Hg2Au2O5 (P-3m1)

Hg2Au2O5 was modelled from Cd2Au2O5 (P-3m1; itself made from Ge2Sb2Te5 by substitution) by replacing Cd by Hg.

We optimised the atoms and lattice with plane-wave PBE+D3(BJ) in VASP, keeping the symmetry.

Computing times, on virtual CPUs of a shared server
Method | k-points | One run
PBE+D3(BJ) (VASP) | 10×10×3 | 2.7 min on 2 CPUs
One run is the wall time to compute the 9-atom cell from scratch, at fixed geometry with those k-points, plus any analysis of its bands, orbitals and charges, which differs between methods.

A machine-learned potential finds that this structure, once disturbed, distorts and gains at least 211 meV per atom. The density of states is a broadened average over interpolated bands, and can be 20% or more from the value at the Fermi level itself.

The crystal is trigonal (P-3m1). Its primitive cell in POSCAR format:
Hg2Au2O5
1.0
3.4103 0 0
-1.7052 2.9534 0
0 0 12.0986
O Hg Au
5 2 2
Direct
0 0 0
0.6667 0.3333 0.741
0.3333 0.6667 0.259
0.3333 0.6667 0.5848
0.6667 0.3333 0.4152
0.3333 0.6667 0.8804
0.6667 0.3333 0.1196
0 0 0.6518
0 0 0.3482

Formation energy (eV/atom): PBE+D3(BJ) gives 0.114
Volume per atom (Å³): PBE+D3(BJ) gives 13.54
Density of states at E_F (states/eV per atom): PBE+D3(BJ) gives 0.43

It has no band gap in PBE+D3(BJ), and the states at the Fermi level are mainly O p and Au d.

In PBE+D3(BJ) it is unstable against its elements.